Relaxed structures: MgCd2Zn4Te7

One point defect at a time was put into MgCd2Zn4Te7: Mg-on-Zn antisite (site 1 of 4); Mg-on-Zn antisite (site 4 of 4). The perfect cell has 42 atoms. Its lattice was held, and the atoms relaxed.

A neutral Mg-on-Zn antisite (site 1 of 4) in MgCd2Zn4Te7 (R3m), 42-atom cell, relaxed in HSE06:
42
Lattice="6.6818 -3.8578 0 6.6818 3.8578 0 -2.2273 1.2859 25.6199" pbc="T T T"
Te 4.46 -2.569 0.995
Te 2.227 1.279 0.995
Te 6.676 1.289 0.995
Zn 6.684 -1.284 1.817
Zn 4.452 2.573 1.817
Zn 8.909 2.569 1.817
Te 6.684 -1.284 4.471
Te 4.453 2.573 4.471
Te 8.909 2.569 4.471
Cd 0 0.001 5.549
Cd 4.454 -0.001 5.549
Cd 8.91 0 5.557
Te 0 0.001 8.372
Te 4.454 -0.001 8.372
Te 8.91 -0.001 8.377
Zn 4.456 -2.571 9.204
Zn 2.227 1.285 9.204
Zn 6.681 1.286 9.197
Te 4.455 -2.572 11.865
Te 2.227 1.285 11.865
Te 6.682 1.286 11.856
Mg 6.682 -1.282 12.857
Mg 4.457 2.57 12.857
Mg 8.906 2.57 12.857
Te 6.682 -1.273 15.651
Te 4.466 2.565 15.651
Te 8.898 2.565 15.651
Zn 0 0.02 16.491
Zn 4.438 -0.01 16.491
Zn 8.926 -0.01 16.492
Te 4.381 -0.042 19.147
Te 8.982 -0.042 19.147
Te 0 0.085 19.147
Zn 4.454 -2.572 20.009
Zn 2.227 1.286 20.009
Mg 6.682 1.286 20.025
Te 4.454 -2.572 22.671
Te 2.227 1.286 22.671
Te 6.682 1.286 22.784
Cd 2.25 -1.273 23.793
Cd 6.682 -1.312 23.793
Cd 4.432 2.585 23.793

A neutral Mg-on-Zn antisite (site 1 of 4) in MgCd2Zn4Te7 (R3m), 42-atom cell, relaxed in PBEsol:
42
Lattice="6.6014 -3.8113 0 6.6014 3.8113 0 -2.2005 1.2704 25.368" pbc="T T T"
Te 4.408 -2.537 0.994
Te 2.2 1.262 0.994
Te 6.594 1.274 0.993
Zn 6.605 -1.268 1.794
Zn 4.398 2.543 1.794
Zn 8.802 2.537 1.794
Te 6.604 -1.268 4.413
Te 4.399 2.542 4.413
Te 8.801 2.537 4.413
Cd 0 0.001 5.49
Cd 4.4 -0.001 5.49
Cd 8.803 -0.001 5.5
Te 0.001 0.001 8.279
Te 4.4 -0.001 8.279
Te 8.804 -0.001 8.286
Zn 4.403 -2.541 9.091
Zn 2.201 1.269 9.091
Zn 6.601 1.271 9.081
Te 4.402 -2.541 11.718
Te 2.201 1.27 11.718
Te 6.601 1.271 11.705
Mg 6.602 -1.265 12.739
Mg 4.405 2.538 12.739
Mg 8.798 2.538 12.739
Te 6.601 -1.254 15.522
Te 4.415 2.533 15.522
Te 8.788 2.533 15.522
Zn 0 0.022 16.343
Zn 4.382 -0.011 16.343
Zn 8.821 -0.011 16.343
Te 4.312 -0.051 18.965
Te 8.89 -0.051 18.965
Te 0 0.103 18.965
Zn 4.401 -2.541 19.819
Zn 2.2 1.271 19.819
Mg 6.601 1.271 19.836
Te 4.4 -2.54 22.445
Te 2.2 1.271 22.445
Te 6.601 1.271 22.581
Cd 2.228 -1.254 23.573
Cd 6.601 -1.302 23.573
Cd 4.373 2.557 23.573

A neutral Mg-on-Zn antisite (site 1 of 4) in MgCd2Zn4Te7 (R3m), 42-atom cell, relaxed in r2SCAN:
42
Lattice="6.657 -3.8434 0 6.657 3.8434 0 -2.219 1.2812 25.5733" pbc="T T T"
Te 4.444 -2.559 1
Te 2.219 1.274 1
Te 6.651 1.285 0.999
Zn 6.66 -1.28 1.813
Zn 4.436 2.564 1.813
Zn 8.876 2.559 1.813
Te 6.659 -1.279 4.452
Te 4.437 2.563 4.452
Te 8.875 2.559 4.452
Cd 0 0.001 5.544
Cd 4.437 -0.001 5.544
Cd 8.877 -0.001 5.552
Te 0 0.001 8.363
Te 4.437 -0.001 8.363
Te 8.878 -0.001 8.368
Zn 4.439 -2.562 9.187
Zn 2.219 1.28 9.187
Zn 6.657 1.281 9.179
Te 4.439 -2.562 11.836
Te 2.219 1.281 11.836
Te 6.657 1.281 11.825
Mg 6.658 -1.277 12.837
Mg 4.442 2.56 12.837
Mg 8.873 2.56 12.837
Te 6.657 -1.266 15.631
Te 4.451 2.555 15.631
Te 8.863 2.555 15.631
Zn 0 0.022 16.467
Zn 4.419 -0.011 16.467
Zn 8.895 -0.011 16.467
Te 4.358 -0.046 19.109
Te 8.956 -0.046 19.109
Te 0 0.093 19.109
Zn 4.438 -2.562 19.965
Zn 2.219 1.281 19.965
Mg 6.657 1.281 19.987
Te 4.438 -2.562 22.614
Te 2.218 1.281 22.614
Te 6.657 1.281 22.742
Cd 2.245 -1.266 23.755
Cd 6.657 -1.312 23.755
Cd 4.411 2.578 23.755

A neutral Mg-on-Zn antisite (site 4 of 4) in MgCd2Zn4Te7 (R3m), 42-atom cell, relaxed in HSE06:
42
Lattice="6.6818 -3.8578 0 6.6818 3.8578 0 -2.2273 1.2859 25.6199" pbc="T T T"
Te 4.455 -2.483 0.93
Te 2.15 1.241 0.93
Te 6.759 1.241 0.93
Zn 2.227 -1.286 1.798
Zn 6.682 -1.286 1.798
Mg 4.455 2.572 1.8
Te 2.227 -1.286 4.46
Te 6.682 -1.286 4.46
Te 4.455 2.572 4.561
Cd 0.02 0.011 5.578
Cd 4.455 -0.023 5.578
Cd 8.889 0.011 5.578
Te 0.005 0.003 8.4
Te 4.455 -0.006 8.4
Te 8.904 0.003 8.4
Zn 2.229 1.287 9.227
Zn 6.68 1.287 9.227
Zn 11.136 1.283 9.227
Te 2.229 1.287 11.888
Te 6.681 1.287 11.888
Te 11.136 1.284 11.888
Mg 2.227 -1.285 12.882
Mg 6.681 -1.286 12.882
Mg 4.455 2.571 12.887
Te 2.227 -1.285 15.677
Te 6.681 -1.287 15.677
Te 4.456 2.571 15.68
Zn 0.001 0 16.519
Zn 4.455 -0.001 16.519
Zn 8.909 0 16.512
Te 0 0 19.176
Te 4.454 0 19.176
Te 8.909 0 19.167
Zn 2.227 1.289 19.993
Zn 6.684 1.285 19.993
Zn 11.133 1.284 19.993
Te 2.227 1.301 22.647
Te 6.695 1.279 22.647
Te 11.123 1.278 22.647
Cd 2.227 -1.266 23.728
Cd 6.664 -1.296 23.728
Cd 4.472 2.562 23.729

A neutral Mg-on-Zn antisite (site 4 of 4) in MgCd2Zn4Te7 (R3m), 42-atom cell, relaxed in PBEsol:
42
Lattice="6.6014 -3.8113 0 6.6014 3.8113 0 -2.2005 1.2704 25.368" pbc="T T T"
Te 4.401 -2.432 0.915
Te 2.106 1.216 0.915
Te 6.696 1.216 0.915
Zn 2.201 -1.27 1.777
Zn 6.602 -1.271 1.777
Mg 4.401 2.541 1.77
Te 2.201 -1.27 4.402
Te 6.602 -1.271 4.402
Te 4.401 2.541 4.519
Cd 0.024 0.013 5.525
Cd 4.401 -0.027 5.525
Cd 8.779 0.013 5.524
Te 0.007 0.003 8.312
Te 4.401 -0.007 8.312
Te 8.796 0.003 8.312
Zn 2.204 1.272 9.118
Zn 6.599 1.272 9.118
Zn 11.003 1.267 9.118
Te 2.203 1.272 11.745
Te 6.6 1.271 11.745
Te 11.002 1.267 11.745
Mg 2.201 -1.27 12.768
Mg 6.601 -1.271 12.768
Mg 4.402 2.54 12.775
Te 2.2 -1.269 15.553
Te 6.6 -1.271 15.553
Te 4.402 2.54 15.557
Zn 0.001 0.001 16.377
Zn 4.401 -0.001 16.377
Zn 8.801 0.001 16.367
Te 0 0 19
Te 4.4 0 19
Te 8.801 0.001 18.988
Zn 2.2 1.275 19.797
Zn 6.604 1.269 19.797
Zn 10.998 1.268 19.797
Te 2.2 1.289 22.416
Te 6.617 1.262 22.416
Te 10.986 1.261 22.416
Cd 6.58 -1.282 23.497
Cd 2.2 -1.246 23.497
Cd 4.421 2.529 23.497

A neutral Mg-on-Zn antisite (site 4 of 4) in MgCd2Zn4Te7 (R3m), 42-atom cell, relaxed in r2SCAN:
42
Lattice="6.657 -3.8434 0 6.657 3.8434 0 -2.219 1.2812 25.5733" pbc="T T T"
Te 4.438 -2.464 0.927
Te 2.134 1.232 0.927
Te 6.743 1.232 0.927
Zn 2.219 -1.281 1.792
Zn 6.657 -1.281 1.792
Mg 4.438 2.562 1.793
Te 2.219 -1.281 4.439
Te 6.657 -1.281 4.439
Te 4.438 2.562 4.552
Cd 0.023 0.013 5.576
Cd 4.438 -0.026 5.576
Cd 8.854 0.013 5.575
Te 0.006 0.003 8.393
Te 4.438 -0.007 8.393
Te 8.871 0.003 8.393
Zn 2.222 1.282 9.213
Zn 6.656 1.282 9.213
Zn 11.095 1.278 9.213
Te 2.221 1.283 11.861
Te 6.656 1.282 11.861
Te 11.095 1.279 11.861
Mg 2.219 -1.28 12.865
Mg 6.656 -1.282 12.865
Mg 4.439 2.562 12.87
Te 2.219 -1.28 15.66
Te 6.656 -1.282 15.66
Te 4.439 2.562 15.663
Zn 0 0 16.498
Zn 4.438 -0.001 16.498
Zn 8.875 0 16.489
Te 0 0 19.141
Te 4.438 0 19.141
Te 8.875 0 19.129
Zn 2.219 1.285 19.949
Zn 6.66 1.28 19.948
Zn 11.091 1.279 19.949
Te 2.219 1.299 22.588
Te 6.672 1.273 22.588
Te 11.079 1.272 22.588
Cd 2.219 -1.258 23.684
Cd 6.636 -1.293 23.684
Cd 4.458 2.551 23.684
